Relaxed structures: MoPI

In MoPI, every Mo atom was replaced by V, Cr or W. Each began in the structure of MoPI, and the atoms and the lattice relaxed within its symmetry.

MoPI (P-6m2), unstable to distortion according to a learned potential, relaxed in rev-vdW-DF2 (VASP):
{"group": "P-6m2", "cell": {"a": 3.402, "c": 12.38}, "sites": [["I", "2i", "2/3", "1/3", 0.3383], ["Mo", "1b", 0, 0, 0.5], ["Mo", "1e", "2/3", "1/3", 0], ["P", "2g", 0, 0, 0.1167]]}

CrPI (P-6m2), held on the lattice of MoPI, spin-polarized, relaxed in rev-vdW-DF2 (VASP):
{"group": "P-6m2", "cell": {"a": 3.403, "c": 12.382}, "sites": [["Cr", "1b", 0, 0, 0.5], ["Cr", "1e", "2/3", "1/3", 0], ["I", "2i", "2/3", "1/3", 0.3464], ["P", "2g", 0, 0, 0.0938]]}
